Sc2TeSe (P1)

Sc2TeSe was built from Sc2TeSe (R3m) by rearranging the Se and Te atoms into a pattern of space group P1.

Method
We optimised the atoms and lattice with plane-wave r2SCAN in VASP. For comparison we relaxed it with PBEsol (VASP) and the machine-learned potential SevenNet-l3i5.

Computing times, on virtual CPUs of a shared Intel Xeon server
Method | k-points | One run
r2SCAN (VASP) | 5×5×5 | not given
r2SCAN (GPAW) | 5×5×5 | 1.9 h on 8 CPUs
PBEsol (VASP) | 5×5×5 | not given
HSE06 (VASP) | 3×3×3 | not given
SevenNet-l3i5 | n/a | under 1 s on 1 CPU
One run is the wall time to compute the 16-atom cell from scratch, at fixed geometry with those k-points, plus any analysis of its bands, orbitals and charges, which differs between methods.

Structure
Triclinic, P1 (No. 1), with a = 7.804 Å, b = 7.839 Å, c = 8.279 Å, α = 62.0°, β = 90.0°, γ = 60.2°
Sc (0.988, 0.998, 0.987), (0.519, 0.987, 0.980), (0.963, 0.546, 0.976), (0.497, 0.533, 0.971), (0.793, 0.394, 0.450), (0.322, 0.378, 0.455), (0.813, 0.846, 0.458), (0.350, 0.827, 0.464)
Se (0.399, 0.699, 0.204), (0.910, 0.683, 0.223), (0.581, 0.342, 0.730), (0.572, 0.858, 0.716)
Te (0.395, 0.205, 0.199), (0.910, 0.185, 0.220), (0.079, 0.341, 0.733), (0.070, 0.858, 0.715)

Stability
At 0 K, SevenNet-l3i5 finds no imaginary vibration at the zone centre. In r2SCAN another ordering, of space group R3m, lies 61 meV/atom lower.

Properties
Formation energy (eV/atom): r2SCAN gives −1.516, PBEsol gives −1.400, SevenNet-l3i5 gives −1.347
Volume per atom (Å³): r2SCAN gives 23.10, PBEsol gives 22.14, SevenNet-l3i5 gives 23.22
Bulk modulus (GPa): SevenNet-l3i5 gives 74

It has no band gap in r2SCAN.